Relaxed structures: Mg3ZnO4

In Mg3ZnO4, one Zn atom in 4 was replaced by Al, Cu or Ga. All runs used one cell of 32 atoms, in which the atoms and the lattice relaxed.

Al substituting for Zn in Mg3ZnO4 (P4/mmm), 1 in 4, relaxed in PBE (VASP):
{"group": "I4/mmm", "cell": {"a": 6.069, "c": 17.056}, "sites": [["Al", "2b", 0, 0, 0.5], ["Mg", "4d", 0, 0.5, 0.25], ["Mg", "4e", 0, 0, 0.2508], ["Mg", "16m", 0.2494, 0.2494, 0.1249], ["O", "4e", 0, 0, 0.1267], ["O", "4e", 0, 0, 0.3789], ["O", "8f", 0.25, 0.25, 0.25], ["O", "8g", 0, 0.5, 0.1276], ["O", "8h", 0.2248, 0.2248, 0.5], ["Zn", "2a", 0, 0, 0], ["Zn", "4c", 0, 0.5, 0]]}

Cu substituting for Zn in Mg3ZnO4 (P4/mmm), 1 in 4, spin-polarized, relaxed in PBE (VASP):
{"group": "Fmmm", "cell": {"a": 8.497, "b": 8.61, "c": 17.034}, "sites": [["Cu", "4a", 0, 0, 0], ["Mg", "8f", 0.25, 0.25, 0.25], ["Mg", "8i", 0, 0, 0.2503], ["Mg", "16m", 0, 0.249, 0.3758], ["Mg", "16n", 0.2491, 0, 0.1247], ["O", "8c", 0, 0.25, 0.25], ["O", "8d", 0.25, 0, 0.25], ["O", "8g", 0.2376, 0, 0], ["O", "8h", 0, 0.2348, 0.5], ["O", "8i", 0, 0, 0.1254], ["O", "8i", 0, 0, 0.3726], ["O", "16j", 0.25, 0.25, 0.1264], ["Zn", "4b", 0, 0, 0.5], ["Zn", "8e", 0.25, 0.25, 0]]}

Ga substituting for Zn in Mg3ZnO4 (P4/mmm), 1 in 4, relaxed in PBE (VASP):
{"group": "I4/mmm", "cell": {"a": 6.07, "c": 17.197}, "sites": [["Ga", "2b", 0, 0, 0.5], ["Mg", "4d", 0, 0.5, 0.25], ["Mg", "4e", 0, 0, 0.2502], ["Mg", "16m", 0.2487, 0.2487, 0.1259], ["O", "4e", 0, 0, 0.1278], ["O", "4e", 0, 0, 0.3741], ["O", "8f", 0.25, 0.25, 0.25], ["O", "8g", 0, 0.5, 0.1274], ["O", "8h", 0.2412, 0.2412, 0.5], ["Zn", "2a", 0, 0, 0], ["Zn", "4c", 0, 0.5, 0]]}
